Relaxed structures: NiB

The outermost plane of B on both faces of a (001) film of NiB was replaced by C, Al or P. The film has 12 atoms in its cell. They relaxed, at the in-plane lattice that an earlier step gave it.

A (001) film of NiB, about 9 Å thick, relaxed in PBEsol (GPAW):
12
Lattice="2.8909 0 0 -1.4455 3.6548 0 0 0 20.4248" pbc="T T F"
B 1.445 0.585 6.54
Ni 1.445 2.662 6.604
Ni 0 1.108 7.948
B 0 3.173 7.976
B 1.445 0.504 9.47
Ni 1.445 2.586 9.484
Ni 0 1.069 10.941
B 0 3.151 10.954
B 1.445 0.482 12.449
Ni 1.445 2.547 12.477
Ni 0 0.993 13.821
B 0 3.07 13.884

A (001) film of NiB, about 9 Å thick, with C for the outermost B, relaxed in PBEsol (GPAW):
12
Lattice="2.8909 0 0 -1.4455 3.6548 0 0 0 20.3272" pbc="T T F"
Ni 1.445 2.606 6.542
C 1.445 0.507 6.596
B 0 3.178 7.891
Ni 0 1.103 7.955
B 1.445 0.506 9.419
Ni 1.445 2.596 9.44
Ni 0 1.059 10.887
B 0 3.149 10.908
B 1.445 0.477 12.436
Ni 1.445 2.552 12.372
C 0 3.147 13.731
Ni 0 1.048 13.785

A (001) film of NiB, about 9 Å thick, with Al for the outermost B, relaxed in PBEsol (GPAW):
12
Lattice="2.8909 0 0 -1.4455 3.6548 0 0 0 20.3272" pbc="T T F"
Al 1.445 0.496 5.65
Ni 1.445 2.58 6.633
B 0 3.148 7.905
Ni 0 1.026 8.013
B 1.445 0.501 9.413
Ni 1.445 2.586 9.424
Ni 0 1.069 10.903
B 0 3.153 10.914
Ni 1.445 2.629 12.314
B 1.445 0.507 12.422
Ni 0 1.075 13.694
Al 0 3.159 14.678

A (001) film of NiB, about 9 Å thick, with P for the outermost B, relaxed in PBEsol (GPAW):
12
Lattice="2.8909 0 0 -1.4455 3.6548 0 0 0 20.3272" pbc="T T F"
P 1.445 0.521 5.946
Ni 1.445 2.621 6.565
Ni 0 1.049 7.947
B 0 3.147 7.928
B 1.445 0.492 9.419
Ni 1.445 2.577 9.411
Ni 0 1.078 10.916
B 0 3.163 10.908
B 1.445 0.508 12.4
Ni 1.445 2.606 12.381
Ni 0 1.034 13.762
P 0 3.134 14.381
